Relaxed structures: SrNiCu2

In SrNiCu2, every Sr atom was replaced by Ca or La. Each began in the structure of SrNiCu2, and the atoms and the lattice relaxed within its symmetry.

SrNiCu2 (R3m), relaxed in vdW-DF-cx (SIESTA):
{"group": "R3m", "cell": {"a": 4.122, "c": 15.221}, "sites": [["Cu", "3a", 0, 0, 0.19], ["Cu", "3a", 0, 0, 0.4967], ["Ni", "3a", 0, 0, 0.8107], ["Sr", "3a", 0, 0, 0]]}

CaNiCu2 (R3m), relaxed in PBEsol (our DFT code):
{"group": "R3m", "cell": {"a": 4.077, "c": 14.216}, "sites": [["Ca", "3a", 0, 0, 0.9998], ["Cu", "3a", 0, 0, 0.1918], ["Cu", "3a", 0, 0, 0.4957], ["Ni", "3a", 0, 0, 0.81]]}

CaNiCu2 (R3m), relaxed in vdW-DF-cx (SIESTA):
{"group": "R3m", "cell": {"a": 4.082, "c": 14.233}, "sites": [["Ca", "3a", 0, 0, 0], ["Cu", "3a", 0, 0, 0.5043], ["Cu", "3a", 0, 0, 0.8055], ["Ni", "3a", 0, 0, 0.1928]]}

LaNiCu2 (R3m), relaxed in vdW-DF-cx (SIESTA):
{"group": "R3m", "cell": {"a": 4.119, "c": 14.218}, "sites": [["Cu", "3a", 0, 0, 0.2006], ["Cu", "3a", 0, 0, 0.4961], ["La", "3a", 0, 0, 0.0009], ["Ni", "3a", 0, 0, 0.7998]]}
